Relaxed structures: MoN

One point defect at a time was put into MoN: Mo vacancy (site 2 of 2); N interstitial; C interstitial. The perfect cell has 32 atoms. Its lattice was held, and the atoms relaxed.

A neutral N interstitial in MoN (P63mc), 32-atom cell, relaxed in PBE (VASP):
{"group": "P3m1", "cell": {"a": 5.754, "c": 11.32}, "sites": [["Mo", "1b", "1/3", "2/3", 0.2399], ["Mo", "1b", "1/3", "2/3", 0.4932], ["Mo", "1b", "1/3", "2/3", 0.7424], ["Mo", "1b", "1/3", "2/3", 0.9781], ["Mo", "3d", 0.3109, 0.1555, 0.7489], ["Mo", "3d", 0.3173, 0.1586, 0.2546], ["Mo", "3d", 0.3542, 0.1771, 0.5039], ["Mo", "3d", 0.3563, 0.1781, 0.0014], ["N", "1a", 0, 0, 0.1166], ["N", "1a", 0, 0, 0.6164], ["N", "1c", "2/3", "1/3", 0.1794], ["N", "1c", "2/3", "1/3", 0.3795], ["N", "1c", "2/3", "1/3", 0.8633], ["N", "3d", 0.003, 0.5015, 0.6249], ["N", "3d", 0.0515, 0.5258, 0.1031], ["N", "3d", 0.1618, 0.3236, 0.8702], ["N", "3d", 0.1656, 0.3312, 0.3737]]}

A neutral C interstitial in MoN (P63mc), 32-atom cell, relaxed in PBE (VASP):
{"group": "P3m1", "cell": {"a": 5.754, "c": 11.32}, "sites": [["C", "1b", "1/3", "2/3", 0.3135], ["Mo", "1a", 0, 0, 0.2397], ["Mo", "1a", 0, 0, 0.4905], ["Mo", "1a", 0, 0, 0.7412], ["Mo", "1a", 0, 0, 0.988], ["Mo", "3d", 0.0174, 0.5087, 0.7424], ["Mo", "3d", 0.0174, 0.5087, 0.9877], ["Mo", "3d", 0.5155, 0.031, 0.2311], ["Mo", "3d", 0.5183, 0.0366, 0.4994], ["N", "1b", "1/3", "2/3", 0.4294], ["N", "1b", "1/3", "2/3", 0.8643], ["N", "1c", "2/3", "1/3", 0.0956], ["N", "1c", "2/3", "1/3", 0.6294], ["N", "3d", 0.1637, 0.3275, 0.6162], ["N", "3d", 0.1644, 0.3288, 0.1133], ["N", "3d", 0.3355, 0.1677, 0.8647], ["N", "3d", 0.3359, 0.168, 0.365]]}
